Monoclinic Cs2Al2SeS3 from first principles

Cs2Al2SeS3 was built from CsAlTe2 (Ama2) by replacing Te by S, then replacing 25% of the S by Se in an ordered pattern.

Method
We optimised the atoms and lattice with plane-wave r2SCAN in our DFT code, keeping the symmetry. We then ran the hybrid HSE06 (our DFT code) and vdW-DF-cx (VASP) on the result. For comparison we relaxed it with PBEsol (our DFT code).

Computing times, on virtual CPUs of a shared AMD EPYC server
Method | k-points | One run
r2SCAN (our DFT code) | 4×4×4 | 68 s on 1 CPU
PBEsol (our DFT code) | 4×4×4 | 28 s on 1 CPU
vdW-DF-cx (VASP) | 4×4×4 | not given
r2SCAN+D4 (VASP) | 4×4×4 | not given
HSE06 (our DFT code) | 2×2×2 | 34 s on 1 CPU
One run is the wall time to compute the 8-atom cell from scratch, at fixed geometry with those k-points, plus any analysis of its bands, orbitals and charges, which differs between methods.

The formation energy's elemental references include the S8 molecule.

Structure
The crystal is monoclinic (Pm). Its primitive cell in POSCAR format:
Cs2Al2SeS3
1.0
5.895 0 0
0 6.4017 3.8423
0 -6.3373 3.7337
Al Se S Cs
2 1 3 2
Direct
0.9969 0.3661 0.3719
0.5031 0.3661 0.3719
0.25 0.6401 0.4353
0.75 0.403 0.6218
0.25 0.1117 0.2882
0.75 0.2934 0.1112
0.25 0.1887 0.8055
0.75 0.7966 0.1598

Properties
Property | r2SCAN | HSE06 | PBEsol | vdW-DF-cx
Band gap (eV) | 3.65 | 4.10 | 3.15 | 3.10
Formation energy (eV/atom) | −1.513 | n/a | −1.297 | n/a
Volume per atom (Å³) | 35.56 | n/a | 34.15 | n/a
Mean static permittivity | 7.0 | n/a | 7.8 | n/a
Bulk modulus (GPa) | n/a | n/a | 15 | n/a
Harmonic-mean electron mass (m_e) | 0.385 | n/a | 0.355 | 0.365

In r2SCAN the gap is indirect; the valence edge is mainly S p and Se p; the conduction edge is mainly Cs s.

Stability
At 0 K, r2SCAN finds no imaginary vibration at the zone centre. Its r2SCAN energy of mixing from CsAlS2 and CsAlSe2 in the Ama2 structure is −4 meV/atom.